Trigonal In8PN3As4 from first principles

In8PN3As4 was modelled from In2PAs (R3m; itself made from InP by substitution) by replacing 75% of the P by N in an ordered pattern.

How was it computed?
We optimised the atoms and lattice with plane-wave PBEsol, keeping the symmetry. For comparison we relaxed it with the machine-learned potential PET-OMAD-S.

Computing times, on virtual CPUs of a shared Intel Xeon (Granite Rapids) server
Method | k-points | One run
PBEsol | 5×5×5 | 5 min on 1 CPU
r2SCAN | 5×5×5 | 2.2 min on 1 CPU
PET-OMAD-S | n/a | under 1 s on 1 CPU
One run is the wall time to compute the 16-atom cell from scratch, at fixed geometry with those k-points, plus any analysis of its bands, orbitals and charges, which differs between methods.

The density of states is a broadened average over interpolated bands, and can be 20% or more from the value at the Fermi level itself. The formation energy's elemental references include orthorhombic P.

Where are the atoms?
{"space_group": "R3m (No. 160, hexagonal axes)", "abc_angstrom": [7.918, 7.918, 19.955], "angles": [90, 90, 120], "sites": [["N", "9b", 0.3382, 0.1691, 0.0415], ["P", "3a", 0, 0, 0.3724], ["As", "9b", 0.1632, 0.3263, 0.2113], ["As", "3a", 0, 0, 0.8785], ["In", "9b", 0.3367, 0.1683, 0.1505], ["In", "3a", 0, 0, 0.4956], ["In", "9b", 0.5153, 0.0307, 0.01], ["In", "3a", 0, 0, 0.0134]]}

What does the calculation predict?
Property | PBEsol | PET-OMAD-S
Formation energy (eV/atom) | 0.069 | 0.057
Volume per atom (Å³) | 22.57 | 22.68
Bulk modulus (GPa) | n/a | 69
Density of states within 0.4 eV of E_F (states/eV per atom) | 0.18 | n/a

It has no band gap in PBEsol.

What is known of its stability?
At 0 K, PET-OMAD-S finds no imaginary vibration at the zone centre. In PBEsol it is unstable against its elements.